Orthorhombic RbMn2F7 from first principles

The starting structure is that of KTi2F7 (Cmmm), with Ti replaced by Mn, and K replaced by Rb.

Method
VASP relaxed the atoms and the lattice in PBE+U, with PBE PAW potentials (F, Mn_pv, Rb_sv), a 520 eV cutoff, Gaussian smearing of 0.05 eV, U = 3.9 eV on Mn d and 6×4×2 k-points along the computed cell's own vectors. r2SCAN was run once at that geometry, with no U, from the same starting spins. The spins are collinear and spin–orbit coupling is left out, so no moment has an orbital part. An atom's moment is the part within a sphere round it, so the atoms' moments needn't add up to the cell's. In a test, such moments on V to Ni lay typically 0.2 to 0.4 μB from measured ordered moments. In a test, a search of spin orders like the one below ended with antiparallel spins for three in four known antiferromagnets, and with parallel ones for seven in eight ferromagnets.

Computing times, on virtual CPUs of a shared server
Method | k-points | Work | Runs | Total CPU time
PBE+U (VASP) | 6×4×2 | 1 cell of 20 atoms, relaxed | 10 | 3.8 h
r2SCAN (VASP) | 6×4×2 | 1 cell of 20 atoms, fixed geometry | 1 | 67 min
A total includes any relaxation, mostly from another method's geometry, and further runs for band edges, spin states, other properties or references, whose cells and meshes can differ.

A machine-learned potential finds that the relaxed structure, once disturbed, distorts and gains about 60 meV per atom or more. The atoms moved far, or the cell changed much in shape, as it relaxed. So its bonds may not be those of the starting structure. The PBE+U formation energy is against the pure elements, each relaxed by the same method but with no U on Mn. It includes the fitted corrections of Wang et al. (2021) that the Materials Project uses: −0.462 eV for each F and −1.668 eV for each Mn. In a test on known compounds, such values lay typically 0.05 eV per atom from measured enthalpies, and over 0.18 in one case of ten. It doesn't show whether the crystal is stable against other compounds.

Structure
The crystal is orthorhombic (Cmmm). Its 20-atom cell in JSON:
{"lattice_angstrom": [[0.0, 0.0, -3.8735], [-6.2935, 0.0, 0.0], [0.0, 12.4513, 0.0]], "species": ["F", "F", "F", "F", "F", "F", "F", "F", "F", "F", "F", "F", "F", "F", "Mn", "Mn", "Mn", "Mn", "Rb", "Rb"], "fractional": [[0.5, 0.2069, 0.8494], [0.0, 0.5, 0.8161], [0.5, 0.2069, 0.1506], [0.5, 0.5, 0.0], [0.5, 0.7931, 0.8494], [0.0, 0.5, 0.1839], [0.5, 0.7931, 0.1506], [0.5, 0.7069, 0.3494], [0.0, 0.0, 0.3161], [0.5, 0.7069, 0.6506], [0.5, 0.0, 0.5], [0.5, 0.2931, 0.3494], [0.0, 0.0, 0.6839], [0.5, 0.2931, 0.6506], [0.5, 0.5, 0.8371], [0.5, 0.5, 0.1629], [0.5, 0.0, 0.3371], [0.5, 0.0, 0.6629], [0.0, 0.0, 0.0], [0.0, 0.5, 0.5]]}

Spin moments in μB, in the same order of atoms:
PBE+U: −0.01 0.01 0.01 0.00 −0.01 −0.01 0.01 0.01 −0.01 −0.01 0.00 0.01 0.01 −0.01 3.85 −3.85 −3.85 3.85 0.00 0.00
r2SCAN: 0.01 0.03 −0.01 0.00 0.01 −0.03 −0.01 −0.01 −0.03 0.01 0.00 −0.01 0.03 0.01 3.76 −3.76 −3.76 3.76 0.00 0.00

Results
Property | Method and value
Net spin moment of the 20-atom cell | PBE+U gives 0.00 μB, r2SCAN gives 0.00 μB
Formation energy | PBE+U gives −2.824 eV/atom
Volume | PBE+U gives 15.18 Å³ per atom

In PBE+U the state given has antiparallel spins that cancel, and a gap at the computed k-points. Its spins started with sizes of 5 μB on Mn. The cell was doubled to hold this order. The crystal was first relaxed from a start with parallel spins, and two other patterns of signs were then tried at that geometry. The lower lay 8 meV per atom of Mn below the first state, so it was relaxed in its turn and is the one given. The first had parallel spins, with a net moment of 16.00 μB for this cell. So small a difference leaves the true order open. The relaxation kept the symmetry of the atoms and their starting spins. Any distortions of under 0.02 Å were then averaged out.